Relaxed structures: SbGaSe2Te

In SbGaSe2Te, one Sb atom in 7 was replaced by Pb or Bi. All runs used one cell of 35 atoms, in which the atoms and the lattice relaxed.

SbGaSe2Te (R3m), relaxed in PBE+D3(BJ) (GPAW):
{"group": "R3m", "cell": {"a": 3.928, "c": 28.067}, "sites": [["Ga", "3a", 0, 0, 0.3937], ["Sb", "3a", 0, 0, 0.601], ["Se", "3a", 0, 0, 0.0027], ["Se", "3a", 0, 0, 0.7712], ["Te", "3a", 0, 0, 0.2023]]}

Pb substituting for Sb in SbGaSe2Te (R3m), 1 in 7, relaxed in PBE+D3(BJ) (GPAW):
{"group": "R3", "cell": {"a": 10.386, "c": 28.244}, "sites": [["Ga", "3a", 0, 0, 0.3202], ["Ga", "9b", 0.047, 0.8068, 0.9871], ["Ga", "9b", 0.1413, 0.4285, 0.3212], ["Pb", "3a", 0, 0, 0.1117], ["Sb", "9b", 0.0462, 0.8073, 0.7802], ["Sb", "9b", 0.1433, 0.4266, 0.1141], ["Se", "3a", 0, 0, 0.7126], ["Se", "3a", 0, 0, 0.9442], ["Se", "9b", 0.0461, 0.8092, 0.3779], ["Se", "9b", 0.0463, 0.8111, 0.6102], ["Se", "9b", 0.1378, 0.4215, 0.7099], ["Se", "9b", 0.1437, 0.4292, 0.9429], ["Te", "3a", 0, 0, 0.5112], ["Te", "9b", 0.0488, 0.8042, 0.1798], ["Te", "9b", 0.1418, 0.4302, 0.5114]]}

Bi substituting for Sb in SbGaSe2Te (R3m), 1 in 7, relaxed in PBE+D3(BJ) (GPAW):
{"group": "R3", "cell": {"a": 10.409, "c": 28.13}, "sites": [["Bi", "3a", 0, 0, 0.2568], ["Ga", "3a", 0, 0, 0.4631], ["Ga", "9b", 0.0473, 0.8094, 0.1299], ["Ga", "9b", 0.1437, 0.4278, 0.4635], ["Sb", "9b", 0.0461, 0.8084, 0.9227], ["Sb", "9b", 0.1432, 0.4283, 0.2563], ["Se", "3a", 0, 0, 0.0859], ["Se", "3a", 0, 0, 0.8548], ["Se", "9b", 0.0476, 0.8099, 0.5208], ["Se", "9b", 0.049, 0.8114, 0.7529], ["Se", "9b", 0.1418, 0.4272, 0.8537], ["Se", "9b", 0.1431, 0.4288, 0.0858], ["Te", "3a", 0, 0, 0.6543], ["Te", "9b", 0.0491, 0.8039, 0.323], ["Te", "9b", 0.142, 0.4295, 0.6543]]}
